Relaxed structures: SnSi2O6

In SnSi2O6 at 2.5 GPa, every Si atom was replaced by C or Ge. Each began in the structure of SnSi2O6, and the atoms and the lattice relaxed at 2.5 GPa within its symmetry.

SnSi2O6 (C222), at 2.5 GPa, relaxed in r2SCAN (VASP):
{"group": "C222", "cell": {"a": 5.166, "b": 9.379, "c": 5.836}, "sites": [["O", "4g", 0, 0.2353, 0], ["O", "8l", 0.2356, 0.3912, 0.3158], ["Si", "4k", 0.25, 0.25, 0.1598], ["Sn", "2c", 0, 0.5, 0.5]]}

SnSi2O6 (C222), at 2.5 GPa, relaxed in LDA (GPAW):
{"group": "C222", "cell": {"a": 5.174, "b": 9.229, "c": 5.819}, "sites": [["O", "4g", 0, 0.2351, 0], ["O", "8l", 0.2387, 0.3942, 0.3178], ["Si", "4k", 0.25, 0.25, 0.1612], ["Sn", "2c", 0, 0.5, 0.5]]}

SnSi2O6 (C222), at 2.5 GPa, relaxed in SCAN (VASP):
{"group": "C222", "cell": {"a": 5.157, "b": 9.325, "c": 5.839}, "sites": [["O", "4g", 0, 0.2359, 0], ["O", "8l", 0.2365, 0.3917, 0.3154], ["Si", "4k", 0.25, 0.25, 0.1594], ["Sn", "2c", 0, 0.5, 0.5]]}

SnC2O6 (C222), at 2.5 GPa, relaxed in r2SCAN (VASP):
{"group": "C222", "cell": {"a": 4.123, "b": 8.523, "c": 5.17}, "sites": [["C", "4k", 0.25, 0.25, 0.1554], ["O", "4g", 0, 0.3121, 0], ["O", "8l", 0.166, 0.1228, 0.2997], ["Sn", "2c", 0, 0.5, 0.5]]}

SnC2O6 (C222), at 2.5 GPa, relaxed in PBE (VASP):
{"group": "C222", "cell": {"a": 4.21, "b": 8.613, "c": 5.186}, "sites": [["C", "4k", 0.25, 0.25, 0.1554], ["O", "4g", 0, 0.3108, 0], ["O", "8l", 0.1678, 0.1229, 0.2989], ["Sn", "2c", 0, 0.5, 0.5]]}

SnC2O6 (C222), at 2.5 GPa, relaxed in LDA (GPAW):
{"group": "C222", "cell": {"a": 4.077, "b": 8.4, "c": 5.113}, "sites": [["C", "4k", 0.25, 0.25, 0.1555], ["O", "4g", 0, 0.313, 0], ["O", "8l", 0.1639, 0.1221, 0.3002], ["Sn", "2c", 0, 0.5, 0.5]]}

SnC2O6 (C222), at 2.5 GPa, relaxed in SCAN (VASP):
{"group": "C222", "cell": {"a": 4.095, "b": 8.501, "c": 5.165}, "sites": [["C", "4k", 0.25, 0.25, 0.1551], ["O", "4g", 0, 0.3124, 0], ["O", "8l", 0.1647, 0.123, 0.2993], ["Sn", "2c", 0, 0.5, 0.5]]}

SnGe2O6 (C222), at 2.5 GPa, relaxed in r2SCAN (VASP):
{"group": "C222", "cell": {"a": 5.439, "b": 9.588, "c": 6.133}, "sites": [["Ge", "4k", 0.25, 0.25, 0.162], ["O", "4g", 0, 0.2134, 0], ["O", "8l", 0.227, 0.3978, 0.3214], ["Sn", "2c", 0, 0.5, 0.5]]}

SnGe2O6 (C222), at 2.5 GPa, relaxed in PBE (VASP):
{"group": "C222", "cell": {"a": 5.481, "b": 9.638, "c": 6.176}, "sites": [["Ge", "4k", 0.25, 0.25, 0.1617], ["O", "4g", 0, 0.2104, 0], ["O", "8l", 0.2307, 0.3992, 0.3209], ["Sn", "2c", 0, 0.5, 0.5]]}

SnGe2O6 (C222), at 2.5 GPa, relaxed in LDA (GPAW):
{"group": "C222", "cell": {"a": 5.397, "b": 9.378, "c": 6.16}, "sites": [["Ge", "4k", 0.25, 0.25, 0.1614], ["O", "4g", 0, 0.2043, 0], ["O", "8l", 0.2303, 0.4018, 0.3212], ["Sn", "2c", 0, 0.5, 0.5]]}

SnGe2O6 (C222), at 2.5 GPa, relaxed in SCAN (VASP):
{"group": "C222", "cell": {"a": 5.425, "b": 9.614, "c": 6.102}, "sites": [["Ge", "4k", 0.25, 0.25, 0.1623], ["O", "4g", 0, 0.2125, 0], ["O", "8l", 0.2275, 0.3975, 0.3218], ["Sn", "2c", 0, 0.5, 0.5]]}
